Relaxed structures: K3NbO8

The amount of Ca in K3NbO8 was varied, by putting it in place of one K atom (12-fold site) in cells of 48 and 24 atoms. In each cell the atoms and the lattice relaxed.

Ca substituting for K (12-fold site) in K3NbO8 (I-42m), 16.7% Ca, spin-polarized, relaxed in r2SCAN:
{"group": "P-4", "cell": {"a": 6.679, "c": 7.837}, "sites": [["Ca", "1b", 0, 0, 0.5], ["K", "1a", 0, 0, 0], ["K", "1c", 0.5, 0.5, 0], ["K", "1d", 0.5, 0.5, 0.5], ["K", "2g", 0, 0.5, 0.7654], ["Nb", "2g", 0, 0.5, 0.2629], ["O", "4h", 0.1203, 0.6673, 0.457], ["O", "4h", 0.15, 0.3685, 0.0723], ["O", "4h", 0.1719, 0.7649, 0.2927], ["O", "4h", 0.2463, 0.311, 0.2354]]}

Ca substituting for K (12-fold site) in K3NbO8 (I-42m), 16.7% Ca, spin-polarized, relaxed in PBEsol:
{"group": "P-4", "cell": {"a": 6.649, "c": 7.858}, "sites": [["Ca", "1b", 0, 0, 0.5], ["K", "1a", 0, 0, 0], ["K", "1c", 0.5, 0.5, 0], ["K", "1d", 0.5, 0.5, 0.5], ["K", "2g", 0, 0.5, 0.7652], ["Nb", "2g", 0, 0.5, 0.2642], ["O", "4h", 0.1217, 0.6673, 0.4572], ["O", "4h", 0.1505, 0.3679, 0.0743], ["O", "4h", 0.1689, 0.7673, 0.294], ["O", "4h", 0.2487, 0.3131, 0.2363]]}
